Relaxed structures: Pb5S2Se2Te

A uniaxial stress strained Pb5S2Se2Te along [010]. Positive strain is tensile. Indices refer to the conventional cell of the ordered crystal (C2/m). On the tetragonal axes of the simpler crystal in which S and Se aren't told apart, [010] is of the type <001>. The atoms and the rest of the lattice relaxed, so that the only stress is the imposed one.

Pb5S2Se2Te (C2/m), relaxed in HSE06 (VASP):
{"group": "C2/m", "cell": {"a": 13.736, "b": 6.204, "c": 9.717, "beta": 134.87}, "sites": [["Pb", "2b", 0, 0.5, 0], ["Pb", "4i", 0.1049, 0, 0.7885], ["Pb", "4i", 0.1944, 0.5, 0.5803], ["S", "4i", 0.2042, 0, 0.5995], ["Se", "4i", 0.1072, 0.5, 0.8076], ["Te", "2a", 0, 0, 0]]}

Pb5S2Se2Te (C2/m), -0.75% uniaxial strain along [010], relaxed in HSE06 (VASP):
{"group": "C2/m", "cell": {"a": 13.744, "b": 6.157, "c": 9.722, "beta": 134.87}, "sites": [["Pb", "2b", 0, 0.5, 0], ["Pb", "4i", 0.1048, 0, 0.7884], ["Pb", "4i", 0.1944, 0.5, 0.5805], ["S", "4i", 0.2042, 0, 0.5996], ["Se", "4i", 0.1072, 0.5, 0.8078], ["Te", "2a", 0, 0, 0]]}

Pb5S2Se2Te (C2/m), -0.75% uniaxial strain along [010], relaxed in PBEsol (VASP):
{"group": "C2/m", "cell": {"a": 13.611, "b": 6.076, "c": 9.627, "beta": 134.91}, "sites": [["Pb", "2b", 0, 0.5, 0], ["Pb", "4i", 0.1014, 0, 0.7839], ["Pb", "4i", 0.1929, 0.5, 0.5808], ["S", "4i", 0.2035, 0, 0.599], ["Se", "4i", 0.1079, 0.5, 0.8074], ["Te", "2a", 0, 0, 0]]}

Pb5S2Se2Te (C2/m), -0.75% uniaxial strain along [010], relaxed in r2SCAN (VASP):
{"group": "C2/m", "cell": {"a": 13.79, "b": 6.153, "c": 9.747, "beta": 134.9}, "sites": [["Pb", "2b", 0, 0.5, 0], ["Pb", "4i", 0.1038, 0, 0.7866], ["Pb", "4i", 0.1937, 0.5, 0.5804], ["S", "4i", 0.2034, 0, 0.5987], ["Se", "4i", 0.1071, 0.5, 0.8067], ["Te", "2a", 0, 0, 0]]}

Pb5S2Se2Te (C2/m), -1.5% uniaxial strain along [010], relaxed in HSE06 (VASP):
{"group": "C2/m", "cell": {"a": 13.753, "b": 6.111, "c": 9.728, "beta": 134.88}, "sites": [["Pb", "2b", 0, 0.5, 0], ["Pb", "4i", 0.1047, 0, 0.7884], ["Pb", "4i", 0.1944, 0.5, 0.5807], ["S", "4i", 0.2043, 0, 0.5997], ["Se", "4i", 0.1072, 0.5, 0.808], ["Te", "2a", 0, 0, 0]]}

Pb5S2Se2Te (C2/m), -1.5% uniaxial strain along [010], relaxed in PBEsol (VASP):
{"group": "C2/m", "cell": {"a": 13.62, "b": 6.03, "c": 9.633, "beta": 134.91}, "sites": [["Pb", "2b", 0, 0.5, 0], ["Pb", "4i", 0.1013, 0, 0.7838], ["Pb", "4i", 0.1929, 0.5, 0.5809], ["S", "4i", 0.2036, 0, 0.5991], ["Se", "4i", 0.1079, 0.5, 0.8075], ["Te", "2a", 0, 0, 0]]}

Pb5S2Se2Te (C2/m), -1.5% uniaxial strain along [010], relaxed in r2SCAN (VASP):
{"group": "C2/m", "cell": {"a": 13.801, "b": 6.107, "c": 9.755, "beta": 134.9}, "sites": [["Pb", "2b", 0, 0.5, 0], ["Pb", "4i", 0.1037, 0, 0.7866], ["Pb", "4i", 0.1937, 0.5, 0.5805], ["S", "4i", 0.2034, 0, 0.5987], ["Se", "4i", 0.1071, 0.5, 0.8067], ["Te", "2a", 0, 0, 0]]}

Pb5S2Se2Te (C2/m), -2.25% uniaxial strain along [010], relaxed in HSE06 (VASP):
{"group": "C2/m", "cell": {"a": 13.762, "b": 6.064, "c": 9.734, "beta": 134.88}, "sites": [["Pb", "2b", 0, 0.5, 0], ["Pb", "4i", 0.1046, 0, 0.7882], ["Pb", "4i", 0.1944, 0.5, 0.5808], ["S", "4i", 0.2044, 0, 0.5998], ["Se", "4i", 0.1072, 0.5, 0.8082], ["Te", "2a", 0, 0, 0]]}

Pb5S2Se2Te (C2/m), -2.25% uniaxial strain along [010], relaxed in PBEsol (VASP):
{"group": "C2/m", "cell": {"a": 13.629, "b": 5.984, "c": 9.638, "beta": 134.91}, "sites": [["Pb", "2b", 0, 0.5, 0], ["Pb", "4i", 0.1012, 0, 0.7836], ["Pb", "4i", 0.1929, 0.5, 0.581], ["S", "4i", 0.2036, 0, 0.5992], ["Se", "4i", 0.108, 0.5, 0.8077], ["Te", "2a", 0, 0, 0]]}

Pb5S2Se2Te (C2/m), -2.25% uniaxial strain along [010], relaxed in r2SCAN (VASP):
{"group": "C2/m", "cell": {"a": 13.812, "b": 6.06, "c": 9.762, "beta": 134.9}, "sites": [["Pb", "2b", 0, 0.5, 0], ["Pb", "4i", 0.1036, 0, 0.7864], ["Pb", "4i", 0.1937, 0.5, 0.5807], ["S", "4i", 0.2035, 0, 0.5988], ["Se", "4i", 0.1071, 0.5, 0.8068], ["Te", "2a", 0, 0, 0]]}

Pb5S2Se2Te (C2/m), -2.25% uniaxial strain along [010], other dimensions held, relaxed in HSE06 (VASP):
{"group": "C2/m", "cell": {"a": 13.736, "b": 6.064, "c": 9.716, "beta": 134.87}, "sites": [["Pb", "2b", 0, 0.5, 0], ["Pb", "4i", 0.1044, 0, 0.788], ["Pb", "4i", 0.1943, 0.5, 0.5808], ["S", "4i", 0.2044, 0, 0.5998], ["Se", "4i", 0.1073, 0.5, 0.8082], ["Te", "2a", 0, 0, 0]]}

Pb5S2Se2Te (C2/m), -2.25% uniaxial strain along [010], other dimensions held, relaxed in PBEsol (VASP):
{"group": "C2/m", "cell": {"a": 13.603, "b": 5.984, "c": 9.621, "beta": 134.91}, "sites": [["Pb", "2b", 0, 0.5, 0], ["Pb", "4i", 0.101, 0, 0.7834], ["Pb", "4i", 0.1928, 0.5, 0.581], ["S", "4i", 0.2037, 0, 0.5992], ["Se", "4i", 0.1081, 0.5, 0.8078], ["Te", "2a", 0, 0, 0]]}

Pb5S2Se2Te (C2/m), -2.25% uniaxial strain along [010], other dimensions held, relaxed in r2SCAN (VASP):
{"group": "C2/m", "cell": {"a": 13.781, "b": 6.06, "c": 9.741, "beta": 134.9}, "sites": [["Pb", "2b", 0, 0.5, 0], ["Pb", "4i", 0.1033, 0, 0.7861], ["Pb", "4i", 0.1936, 0.5, 0.5807], ["S", "4i", 0.2035, 0, 0.5988], ["Se", "4i", 0.1072, 0.5, 0.807], ["Te", "2a", 0, 0, 0]]}
